Relaxed structures: WIr3

Films of WIr3 with (0001) faces were cut to different thicknesses. Each has the bulk's composition, and bare surfaces. The in-plane lattice was held at the bulk's, and all atoms relaxed.

WIr3 (P63/mmc), relaxed in BLYP (VASP):
{"group": "P6_3/mmc", "cell": {"a": 5.647, "c": 4.492}, "sites": [["Ir", "6h", 0.1668, 0.3336, 0.75], ["W", "2c", "1/3", "2/3", 0.25]]}

WIr3 (P63/mmc), relaxed in optB88-vdW (CP2K):
{"group": "P6_3/mmc", "cell": {"a": 5.548, "c": 4.421}, "sites": [["Ir", "6h", 0.1665, 0.333, 0.75], ["W", "2c", "1/3", "2/3", 0.25]]}

The (0001) surface of WIr3 (P63/mmc), 4.4 Å film, relaxed in r2SCAN (VASP):
8
Lattice="5.5197 0 0 -2.7598 4.7802 0 0 0 15.1925" pbc="T T F"
Ir 1.427 0.824 6.543
Ir 4.092 0.824 6.543
Ir 2.76 3.132 6.543
W 0 3.187 6.602
Ir 0 1.648 8.65
W 2.76 1.593 8.591
Ir -1.333 3.956 8.65
Ir 1.333 3.956 8.65

The (0001) surface of WIr3 (P63/mmc), 4.4 Å film, relaxed in PBEsol (GPAW):
8
Lattice="5.4884 0 0 -2.7442 4.7531 0 0 0 15.1925" pbc="T T F"
Ir 1.416 0.818 6.551
Ir 4.072 0.818 6.551
Ir 2.744 3.118 6.551
W 0 3.169 6.594
Ir 0 1.635 8.642
W 2.744 1.584 8.599
Ir -1.328 3.935 8.642
Ir 1.328 3.935 8.642

The (0001) surface of WIr3 (P63/mmc), 4.4 Å film, relaxed in BLYP (VASP):
8
Lattice="5.6473 0 0 -2.8237 4.8907 0 0 0 15.1925" pbc="T T F"
Ir 1.464 0.845 6.514
Ir 4.184 0.845 6.514
Ir 2.824 3.2 6.514
W 0 3.26 6.597
W 2.824 1.63 8.596
Ir 0 1.69 8.678
Ir -1.36 4.046 8.678
Ir 1.36 4.046 8.678

The (0001) surface of WIr3 (P63/mmc), 4.4 Å film, relaxed in optB88-vdW (CP2K):
8
Lattice="5.5475 0 0 -2.7737 4.8043 0 0 0 15.1925" pbc="T T F"
Ir 1.433 0.827 6.538
Ir 4.114 0.827 6.538
Ir 2.774 3.15 6.538
W 0 3.203 6.593
W 2.774 1.601 8.6
Ir 0 1.655 8.655
Ir -1.341 3.977 8.655
Ir 1.341 3.977 8.655

The (0001) surface of WIr3 (P63/mmc), 6.6 Å film, relaxed in r2SCAN (VASP):
12
Lattice="5.5197 0 0 -2.7598 4.7802 0 0 0 17.3851" pbc="T T F"
Ir 1.431 0.826 6.535
Ir 4.089 0.826 6.535
Ir 2.76 3.128 6.535
W 0 3.187 6.603
Ir 0 1.553 8.693
W 2.76 1.593 8.693
Ir -1.415 4.004 8.693
Ir 1.415 4.004 8.693
Ir 1.431 0.826 10.85
Ir 4.089 0.826 10.85
Ir 2.76 3.128 10.85
W 0 3.187 10.782

The (0001) surface of WIr3 (P63/mmc), 6.6 Å film, relaxed in PBEsol (GPAW):
12
Lattice="5.4884 0 0 -2.7442 4.7531 0 0 0 17.3851" pbc="T T F"
Ir 1.419 0.819 6.546
Ir 4.069 0.819 6.546
Ir 2.744 3.114 6.546
W 0 3.169 6.604
Ir 0 1.546 8.693
W 2.744 1.584 8.693
Ir -1.405 3.98 8.693
Ir 1.405 3.98 8.693
Ir 1.419 0.819 10.839
Ir 4.069 0.819 10.839
Ir 2.744 3.114 10.839
W 0 3.169 10.781

The (0001) surface of WIr3 (P63/mmc), 6.6 Å film, relaxed in BLYP (VASP):
12
Lattice="5.6473 0 0 -2.8237 4.8907 0 0 0 17.3851" pbc="T T F"
Ir 1.472 0.85 6.487
Ir 4.176 0.85 6.487
Ir 2.824 3.191 6.487
W 0 3.26 6.573
Ir 0 1.589 8.693
W 2.824 1.63 8.693
Ir -1.448 4.096 8.693
Ir 1.448 4.096 8.693
W 0 3.26 10.812
Ir 1.472 0.85 10.898
Ir 4.176 0.85 10.898
Ir 2.824 3.191 10.898

The (0001) surface of WIr3 (P63/mmc), 6.6 Å film, relaxed in optB88-vdW (CP2K):
12
Lattice="5.5475 0 0 -2.7737 4.8043 0 0 0 17.3851" pbc="T T F"
Ir 1.438 0.83 6.524
Ir 4.11 0.83 6.524
Ir 2.774 3.144 6.524
W 0 3.203 6.591
Ir 0 1.562 8.693
W 2.774 1.601 8.693
Ir -1.421 4.023 8.693
Ir 1.421 4.023 8.693
W 0 3.203 10.794
Ir 1.438 0.83 10.861
Ir 4.11 0.83 10.861
Ir 2.774 3.144 10.861

The (0001) surface of WIr3 (P63/mmc), 8.8 Å film, relaxed in r2SCAN (VASP):
16
Lattice="5.5197 0 0 -2.7598 4.7802 0 0 0 19.5776" pbc="T T F"
Ir 1.432 0.827 6.524
Ir 4.088 0.827 6.524
Ir 2.76 3.127 6.524
W 0 3.187 6.58
Ir 0 1.573 8.679
W 2.76 1.593 8.653
Ir -1.398 3.994 8.679
Ir 1.398 3.994 8.679
Ir 1.362 0.786 10.899
Ir 4.157 0.786 10.899
W 0 3.187 10.925
Ir 2.76 3.207 10.899
W 2.76 1.593 12.998
Ir 0 1.653 13.053
Ir -1.328 3.954 13.053
Ir 1.328 3.954 13.053

The (0001) surface of WIr3 (P63/mmc), 8.8 Å film, relaxed in PBEsol (GPAW):
16
Lattice="5.4884 0 0 -2.7442 4.7531 0 0 0 19.5776" pbc="T T F"
Ir 1.419 0.82 6.544
Ir 4.069 0.82 6.544
Ir 2.744 3.114 6.544
W 0 3.169 6.585
Ir 0 1.564 8.686
W 2.744 1.584 8.667
Ir -1.39 3.971 8.686
Ir 1.39 3.971 8.686
Ir 1.355 0.782 10.892
Ir 4.134 0.782 10.892
W 0 3.169 10.911
Ir 2.744 3.189 10.892
Ir 0 1.639 13.034
W 2.744 1.584 12.993
Ir -1.325 3.934 13.034
Ir 1.325 3.934 13.034

The (0001) surface of WIr3 (P63/mmc), 8.8 Å film, relaxed in r2SCAN+rVV10 (VASP):
16
Lattice="5.5028 0 0 -2.7514 4.7656 0 0 0 19.5776" pbc="T T F"
Ir 1.426 0.823 6.532
Ir 4.077 0.823 6.532
Ir 2.751 3.119 6.532
W 0 3.177 6.588
Ir 0 1.571 8.682
W 2.751 1.589 8.654
Ir -1.391 3.98 8.682
Ir 1.391 3.98 8.682
Ir 1.36 0.785 10.896
Ir 4.142 0.785 10.896
W 0 3.177 10.924
Ir 2.751 3.195 10.896
Ir 0 1.647 13.046
W 2.751 1.589 12.989
Ir -1.325 3.942 13.046
Ir 1.325 3.942 13.046

The (0001) surface of WIr3 (P63/mmc), 8.8 Å film, relaxed in optB88-vdW (CP2K):
16
Lattice="5.5475 0 0 -2.7737 4.8043 0 0 0 19.5776" pbc="T T F"
Ir 1.437 0.83 6.511
Ir 4.11 0.83 6.511
Ir 2.774 3.145 6.511
W 0 3.203 6.561
Ir 0 1.582 8.676
W 2.774 1.601 8.653
Ir -1.403 4.013 8.676
Ir 1.403 4.013 8.676
Ir 1.37 0.791 10.902
Ir 4.177 0.791 10.902
W 0 3.203 10.925
Ir 2.774 3.222 10.902
W 2.774 1.601 13.017
Ir 0 1.659 13.067
Ir -1.337 3.975 13.067
Ir 1.337 3.975 13.067
